Magnetic moments of DyTiCo11 (Imm2)

The starting structure is Materials Project mp-1225671.

Method
VASP relaxed the atoms and the lattice in PBE, with PBE PAW potentials (Ti_pv, Co, Dy_3), a 520 eV cutoff, Gaussian smearing of 0.1 eV and 6×6×6 k-points along the computed cell's own vectors. The spins are collinear and spin–orbit coupling is left out, so no moment has an orbital part. An atom's moment is the part within a sphere round it, so the atoms' moments needn't add up to the cell's. In a test, such moments on V to Ni lay typically 0.2 to 0.4 μB from measured ordered moments. In a test, a search of spin orders like the one below ended with antiparallel spins for three in four known antiferromagnets, and with parallel ones for seven in eight ferromagnets.

Computing times, on virtual CPUs of a shared server
Method | k-points | Work | Runs | Total CPU time
PBE (VASP) | 6×6×6 | 1 cell of 13 atoms, relaxed | 5 | 57 h
A total includes any relaxation, mostly from another method's geometry, and further runs for band edges, spin states, other properties or references, whose cells and meshes can differ.

The 4f electrons of Dy are frozen in the core, as in Dy³⁺, so no computed moment includes theirs. By Hund's rules the free ion has 10 μB, from spin and orbit together, and a crystal's field can lower that. The PBE formation energy is against the pure elements, each relaxed by the same method, and has no fitted corrections. In a test on known compounds, such values lay typically 0.05 eV per atom from measured enthalpies, and over 0.18 in one case of ten. It doesn't show whether the crystal is stable against other compounds.

Structure
The crystal is orthorhombic, Imm2 (No. 44), with a = 4.668 Å, b = 8.333 Å, c = 8.312 Å. These and the sites are of the conventional cell, and the computed one has 13 atoms.

Element | Site | Position | Spin moment in PBE, without the 4f electrons of Dy (μB)
Ti | 2a | 0, 0, 0.6300 | −0.61
Co | 2b | 1/2, 0, 0.2272 | 1.48
Co | 2b | 0, 1/2, 0.2787 | 1.30
Co | 4d | 0, 0.2819, 0.4993 | 1.50
Co | 8e | 0.2480, 0.2473, 0.2523 | 1.47
Co | 2a | 0, 0, 0.3527 | 1.34
Co | 4d | 0, 0.3583, 0.9984 | 1.64
Dy | 2a | 0, 0, 0.0069 | −0.35

Results
Property | Method and value
Net spin moment of the 13-atom cell, without the 4f electrons of Dy | PBE gives 14.97 μB
Formation energy | PBE gives −0.138 eV/atom
Volume | PBE gives 12.44 Å³ per atom

In PBE the state given has antiparallel spins that don't cancel, and no gap or one of under 0.1 eV. Its spins started with sizes of 2.5 μB on Co. The crystal was first relaxed from a start with parallel spins, and two other patterns of signs were then tried at that geometry. The first state is the one given. The nearest other had antiparallel spins that cancel, and lay 121 meV per atom of Co above it. An order that wasn't tried may lie lower. The relaxation kept the symmetry of the atoms and their starting spins. Any distortions of under 0.02 Å were then averaged out.